Crystal record: Ba6Ni5Se15 (R32)

Ba6Ni5Se15 was derived from Ba6Ni5O15 (R32) by replacing O by Se.

Method
Our DFT code relaxed the cell in r2SCAN, with our DFT code's soft PAW datasets, plane waves to 500 eV, Gaussian smearing of 0.1 eV. That geometry also served for LDA (VASP). A copy was also relaxed with PBEsol (our DFT code).

Computing times, on virtual CPUs of a shared AMD EPYC server
Method | k-points | One run
r2SCAN (our DFT code) | 4×4×4 | 2.8 min on 2 CPUs
r2SCAN (VASP) | 4×4×4 | not given
PBEsol (our DFT code) | 4×4×4 | 94 s on 2 CPUs
LDA (VASP) | 4×4×4 | not given
r2SCAN (our DFT code, second run) | 4×4×4 | 1.7 min on 2 CPUs
SCAN+rVV10 (VASP) | 4×4×4 | not given
HSEsol (our DFT code) | 2×2×2 | 90 s on 4 CPUs
HSE06 (our DFT code) | 2×2×2 | 78 s on 4 CPUs
One run is the wall time to compute the 26-atom cell from scratch, at fixed geometry with those k-points, plus any analysis of its bands, orbitals and charges, which differs between methods.

The properties listed below are for a state with no moment on Ni. The density of states is a broadened average over interpolated bands, and can be 20% or more from the value at the Fermi level itself. A review of the runs doubts the band gap from HSE06 (our DFT code), HSEsol (our DFT code), r2SCAN (our DFT code), r2SCAN (our DFT code, second run) and SCAN+rVV10 (VASP), as a missing or small moment may come from starting with too little spin, or none. A review of the runs doubts the band gap from HSE06 (our DFT code) and HSEsol (our DFT code), as the run may have ended in a false, metastable or unconverged electronic or spin state.

Structure
data_Ba6Ni5Se15
_symmetry_space_group_name_H-M 'R32'
_symmetry_Int_Tables_number 155
_cell_length_a 12.065
_cell_length_b 12.065
_cell_length_c 16.052
_cell_angle_alpha 90
_cell_angle_beta 90
_cell_angle_gamma 120
loop_
_atom_site_label
_atom_site_fract_x
_atom_site_fract_y
_atom_site_fract_z
Se1 0 0.8409 0.5
Se2 0.1659 0.0186 0.3094
Se3 0.1327 0.1595 0.1071
Ni1 0 0 0
Ni2 0 0 0.208
Ni3 0 0 0.4047
Ba1 0 0.6284 0
Ba2 0 0.3284 0.5

Properties
Method | Formation energy (eV/atom) | Volume per atom (Å³) | Density of states within 0.4 eV of E_F (states/eV per atom)
r2SCAN | −1.112 | 25.95 | 0.58
PBEsol | −0.966 | 24.34 | 0.65
LDA | n/a | n/a | 0.69

It has no band gap in r2SCAN, and the states at the Fermi level are mainly Se p and Ni d.